Relaxed structures: SnCdSeTe

In SnCdSeTe, every Cd atom was replaced by Be or Pb. Each began in the structure of SnCdSeTe, and the atoms and the lattice relaxed within its symmetry.

SnCdSeTe (P63mc), relaxed in BEEF-vdW (VASP):
{"group": "P6_3mc", "cell": {"a": 4.379, "c": 17.694}, "sites": [["Cd", "2b", "1/3", "2/3", 0.3502], ["Se", "2b", "1/3", "2/3", 0.8915], ["Sn", "2b", "1/3", "2/3", 0.174], ["Te", "2b", "1/3", "2/3", 0.5842]]}

SnCdSeTe (P63mc), relaxed in LDA (SIESTA):
{"group": "P6_3mc", "cell": {"a": 4.171, "c": 16.178}, "sites": [["Cd", "2b", "1/3", "2/3", 0.3486], ["Se", "2b", "1/3", "2/3", 0.9038], ["Sn", "2b", "1/3", "2/3", 0.1739], ["Te", "2b", "1/3", "2/3", 0.5737]]}

SnBeSeTe (P63mc), relaxed in rVV10 (our DFT code):
{"group": "P6_3mc", "cell": {"a": 3.904, "c": 16.755}, "sites": [["Be", "2b", "1/3", "2/3", 0.3538], ["Se", "2b", "1/3", "2/3", 0.877], ["Sn", "2b", "1/3", "2/3", 0.1884], ["Te", "2b", "1/3", "2/3", 0.5809]]}

SnBeSeTe (P63mc), relaxed in BEEF-vdW (VASP):
{"group": "P6_3mc", "cell": {"a": 3.898, "c": 17.702}, "sites": [["Be", "2b", "1/3", "2/3", 0.3511], ["Se", "2b", "1/3", "2/3", 0.8714], ["Sn", "2b", "1/3", "2/3", 0.1896], ["Te", "2b", "1/3", "2/3", 0.5878]]}

SnPbSeTe (P63mc), unstable to distortion according to a learned potential, relaxed in rVV10 (our DFT code):
{"group": "P6_3mc", "cell": {"a": 4.198, "c": 20.326}, "sites": [["Pb", "2b", "1/3", "2/3", 0.3468], ["Se", "2b", "1/3", "2/3", 0.9221], ["Sn", "2b", "1/3", "2/3", 0.1573], ["Te", "2b", "1/3", "2/3", 0.5737]]}

SnPbSeTe (P63mc), unstable to distortion according to a learned potential, relaxed in BEEF-vdW (VASP):
{"group": "P6_3mc", "cell": {"a": 4.22, "c": 22.269}, "sites": [["Pb", "2b", "1/3", "2/3", 0.348], ["Se", "2b", "1/3", "2/3", 0.9158], ["Sn", "2b", "1/3", "2/3", 0.156], ["Te", "2b", "1/3", "2/3", 0.5802]]}

SnPbSeTe (P63mc), unstable to distortion according to a learned potential, relaxed in LDA (SIESTA):
{"group": "P6_3mc", "cell": {"a": 4.074, "c": 19.441}, "sites": [["Pb", "2b", "1/3", "2/3", 0.3464], ["Se", "2b", "1/3", "2/3", 0.9261], ["Sn", "2b", "1/3", "2/3", 0.1575], ["Te", "2b", "1/3", "2/3", 0.5699]]}

SnPbSeTe (P63mc), held on the lattice of SnCdSeTe, relaxed in r2SCAN+rVV10 (our DFT code):
{"group": "P6_3mc", "cell": {"a": 4.25, "c": 16.873}, "sites": [["Pb", "2b", "1/3", "2/3", 0.346], ["Se", "2b", "1/3", "2/3", 0.9243], ["Sn", "2b", "1/3", "2/3", 0.1601], ["Te", "2b", "1/3", "2/3", 0.5697]]}

SnPbSeTe (P63mc), held on the lattice of SnCdSeTe, relaxed in rVV10 (our DFT code):
{"group": "P6_3mc", "cell": {"a": 4.335, "c": 16.975}, "sites": [["Pb", "2b", "1/3", "2/3", 0.3457], ["Se", "2b", "1/3", "2/3", 0.9247], ["Sn", "2b", "1/3", "2/3", 0.1603], ["Te", "2b", "1/3", "2/3", 0.5693]]}

SnPbSeTe (P63mc), held on the lattice of SnCdSeTe, relaxed in BEEF-vdW (VASP):
{"group": "P6_3mc", "cell": {"a": 4.379, "c": 17.718}, "sites": [["Pb", "2b", "1/3", "2/3", 0.3468], ["Se", "2b", "1/3", "2/3", 0.922], ["Sn", "2b", "1/3", "2/3", 0.1593], ["Te", "2b", "1/3", "2/3", 0.5719]]}
